Relaxed structures: Ga8P4As3Sb

In Ga8P4As3Sb, every P atom was replaced by N or Bi. Each began in the structure of Ga8P4As3Sb, and the atoms and the lattice relaxed within its symmetry.

Ga8P4As3Sb (P3m1), relaxed in LDA (GPAW):
{"group": "P3m1", "cell": {"a": 3.936, "c": 25.969}, "sites": [["As", "1b", "1/3", "2/3", 0.5914], ["As", "1c", "2/3", "1/3", 0.2187], ["As", "1c", "2/3", "1/3", 0.4651], ["Ga", "1b", "1/3", "2/3", 0.005], ["Ga", "1b", "1/3", "2/3", 0.251], ["Ga", "1b", "1/3", "2/3", 0.4972], ["Ga", "1b", "1/3", "2/3", 0.7432], ["Ga", "1c", "2/3", "1/3", 0.1246], ["Ga", "1c", "2/3", "1/3", 0.3708], ["Ga", "1c", "2/3", "1/3", 0.6237], ["Ga", "1c", "2/3", "1/3", 0.886], ["P", "1b", "1/3", "2/3", 0.0961], ["P", "1b", "1/3", "2/3", 0.3421], ["P", "1c", "2/3", "1/3", 0.7149], ["P", "1c", "2/3", "1/3", 0.9762], ["Sb", "1b", "1/3", "2/3", 0.8439]]}

Ga8N4As3Sb (P3m1), relaxed in PBEsol (VASP):
{"group": "P3m1", "cell": {"a": 3.583, "c": 24.714}, "sites": [["As", "1b", "1/3", "2/3", 0.5947], ["As", "1c", "2/3", "1/3", 0.2096], ["As", "1c", "2/3", "1/3", 0.4534], ["Ga", "1b", "1/3", "2/3", 0.0109], ["Ga", "1b", "1/3", "2/3", 0.2544], ["Ga", "1b", "1/3", "2/3", 0.497], ["Ga", "1b", "1/3", "2/3", 0.7357], ["Ga", "1c", "2/3", "1/3", 0.1097], ["Ga", "1c", "2/3", "1/3", 0.3531], ["Ga", "1c", "2/3", "1/3", 0.6393], ["Ga", "1c", "2/3", "1/3", 0.9123], ["N", "1b", "1/3", "2/3", 0.0896], ["N", "1b", "1/3", "2/3", 0.3333], ["N", "1c", "2/3", "1/3", 0.7188], ["N", "1c", "2/3", "1/3", 0.9899], ["Sb", "1b", "1/3", "2/3", 0.8483]]}

Ga8Bi4As3Sb (P3m1), relaxed in PBEsol (VASP):
{"group": "P3m1", "cell": {"a": 4.271, "c": 28.151}, "sites": [["As", "1b", "1/3", "2/3", 0.586], ["As", "1c", "2/3", "1/3", 0.2257], ["As", "1c", "2/3", "1/3", 0.4724], ["Bi", "1b", "1/3", "2/3", 0.1011], ["Bi", "1b", "1/3", "2/3", 0.3478], ["Bi", "1c", "2/3", "1/3", 0.7083], ["Bi", "1c", "2/3", "1/3", 0.968], ["Ga", "1b", "1/3", "2/3", 0.0046], ["Ga", "1b", "1/3", "2/3", 0.2505], ["Ga", "1b", "1/3", "2/3", 0.4977], ["Ga", "1b", "1/3", "2/3", 0.7445], ["Ga", "1c", "2/3", "1/3", 0.1381], ["Ga", "1c", "2/3", "1/3", 0.3849], ["Ga", "1c", "2/3", "1/3", 0.6106], ["Ga", "1c", "2/3", "1/3", 0.8709], ["Sb", "1b", "1/3", "2/3", 0.8387]]}

Ga8Bi4As3Sb (P3m1), relaxed in LDA (GPAW):
{"group": "P3m1", "cell": {"a": 4.228, "c": 27.862}, "sites": [["As", "1b", "1/3", "2/3", 0.5864], ["As", "1c", "2/3", "1/3", 0.2254], ["As", "1c", "2/3", "1/3", 0.4723], ["Bi", "1b", "1/3", "2/3", 0.1008], ["Bi", "1b", "1/3", "2/3", 0.3476], ["Bi", "1c", "2/3", "1/3", 0.7087], ["Bi", "1c", "2/3", "1/3", 0.9681], ["Ga", "1b", "1/3", "2/3", 0.0045], ["Ga", "1b", "1/3", "2/3", 0.2505], ["Ga", "1b", "1/3", "2/3", 0.4977], ["Ga", "1b", "1/3", "2/3", 0.7447], ["Ga", "1c", "2/3", "1/3", 0.1375], ["Ga", "1c", "2/3", "1/3", 0.3844], ["Ga", "1c", "2/3", "1/3", 0.6113], ["Ga", "1c", "2/3", "1/3", 0.8711], ["Sb", "1b", "1/3", "2/3", 0.8389]]}
